Relaxed structures: PtPd3Ni4Si8

One point defect at a time was put into PtPd3Ni4Si8: Si vacancy (site 5 of 6); Pd vacancy (site 1 of 3). The perfect cell has 32 atoms. Its lattice was held, and the atoms relaxed.

A neutral Si vacancy (site 5 of 6) in PtPd3Ni4Si8 (Pm), 32-atom cell, relaxed in r2SCAN:
31
Lattice="5.3808 0 5.8492 -5.3837 0 5.8519 5.3823 -6.7806 -0.0013" pbc="T T T"
Pd -0.02 -0.017 1.09
Pd 2.692 -3.39 1.849
Si 6.325 -5.087 2.578
Si 0.881 -1.769 2.611
Si 4.422 -3.39 3.487
Si -0.973 -0.085 3.495
Ni 2.715 -5.082 4.092
Ni 2.715 -1.699 4.092
Ni 0.131 -5.136 4.75
Ni 5.367 -5.134 4.674
Ni 0.131 -1.645 4.75
Ni 5.367 -1.646 4.674
Si 7.112 -3.39 5.175
Si 1.719 -6.777 5.297
Si 1.714 -3.39 5.286
Si 1.719 -0.004 5.297
Si 9.043 -5.066 6.133
Si -1.722 -1.714 6.136
Si 3.659 -5.049 6.221
Si 3.659 -1.732 6.221
Pd 5.361 -6.764 6.939
Pt -0.02 -3.39 6.907
Pt 5.426 -3.39 6.877
Pd 8.048 -6.766 7.686
Pd 2.716 -3.39 7.716
Pd -2.716 -0.014 7.689
Si 0.941 -1.693 8.43
Si 6.262 -5.012 8.46
Si 4.408 -6.696 9.345
Ni 2.668 -5.16 9.93
Ni 2.668 -1.621 9.93

A neutral Si vacancy (site 5 of 6) in PtPd3Ni4Si8 (Pm), 32-atom cell, relaxed in PBEsol:
31
Lattice="5.3685 0 5.8108 -5.37 0 5.8121 5.3692 -6.767 -0.0007" pbc="T T T"
Pd -0.027 -0.011 1.076
Pd 2.679 -3.384 1.843
Si 6.317 -5.077 2.556
Si 0.88 -1.763 2.584
Si 4.404 -3.384 3.482
Si -0.97 -0.077 3.484
Ni 2.72 -5.078 4.052
Ni 2.72 -1.689 4.052
Ni 0.125 -5.1 4.719
Ni 5.367 -5.122 4.657
Ni 0.125 -1.667 4.719
Ni 5.367 -1.645 4.657
Si 7.093 -3.384 5.126
Si 1.704 -6.766 5.245
Si 1.718 -3.384 5.242
Si 1.704 -0.001 5.245
Si 9.017 -5.058 6.107
Si -1.722 -1.709 6.109
Si 3.647 -5.044 6.192
Si 3.647 -1.723 6.192
Pt 5.407 -3.384 6.824
Pd 5.341 -6.756 6.886
Pt -0.022 -3.384 6.861
Pd 8.022 -6.747 7.644
Pd -2.716 -0.02 7.645
Pd 2.706 -3.384 7.68
Si 6.249 -5.004 8.395
Si 0.947 -1.69 8.368
Si 4.398 -6.69 9.295
Ni 2.686 -5.142 9.851
Ni 2.686 -1.625 9.851

A neutral Pd vacancy (site 1 of 3) in PtPd3Ni4Si8 (Pm), 32-atom cell, relaxed in r2SCAN:
31
Lattice="5.3808 0 5.8492 -5.3837 0 5.8519 5.3823 -6.7806 -0.0013" pbc="T T T"
Pd 0.021 0 1.096
Pd 2.697 -3.294 1.856
Si 6.373 -5.133 2.564
Si 0.991 -1.648 2.566
Si 4.43 -3.387 3.509
Si -0.962 0 3.469
Ni 2.725 -5.069 4.052
Ni 2.72 -1.702 4.087
Ni 0.016 -5.13 4.699
Ni 5.409 -5.104 4.699
Ni 0.026 -1.677 4.701
Ni 5.398 -1.65 4.698
Si 1.705 -3.399 5.272
Si 7.088 -3.382 5.27
Si -3.613 0 5.332
Si 1.737 0 5.26
Si 3.625 -5.191 6.206
Si 9.018 -5.046 6.197
Si 3.635 -1.735 6.198
Si -1.757 -1.59 6.207
Pt 0.002 -3.396 6.939
Pt 5.384 -3.384 6.938
Pd -0.048 0 6.949
Pd 2.696 -3.487 7.706
Pd 2.674 0 7.674
Si 6.325 -5.086 8.444
Si 0.942 -1.694 8.445
Si -1.112 0 9.256
Si 4.429 -3.394 9.359
Ni 2.719 -5.079 9.938
Ni 2.724 -1.711 9.903

A neutral Pd vacancy (site 1 of 3) in PtPd3Ni4Si8 (Pm), 32-atom cell, relaxed in PBEsol:
31
Lattice="5.3685 0 5.8108 -5.37 0 5.8121 5.3692 -6.767 -0.0007" pbc="T T T"
Pd 0.007 0 1.08
Pd 2.683 -3.297 1.851
Si 6.368 -5.132 2.538
Si 0.998 -1.635 2.539
Si 4.421 -3.382 3.501
Si -0.963 0 3.462
Ni 2.735 -5.063 4.017
Ni 2.725 -1.702 4.05
Ni 0.02 -5.132 4.675
Ni 5.408 -5.094 4.684
Ni 0.039 -1.673 4.684
Ni 5.39 -1.635 4.674
Si 1.696 -3.398 5.22
Si 7.065 -3.369 5.219
Si 1.731 0 5.215
Si -3.616 0 5.278
Si 3.612 -5.182 6.186
Si 8.993 -5.04 6.168
Si 3.624 -1.727 6.168
Si -1.757 -1.585 6.186
Pt -0.005 -3.393 6.887
Pt 5.364 -3.374 6.886
Pd -0.047 0 6.893
Pd 2.661 0 7.634
Pd 2.683 -3.47 7.663
Si 6.315 -5.075 8.379
Si 0.946 -1.692 8.38
Si -1.126 0 9.18
Si 4.42 -3.385 9.313
Ni 2.735 -1.704 9.828
Ni 2.724 -5.065 9.861
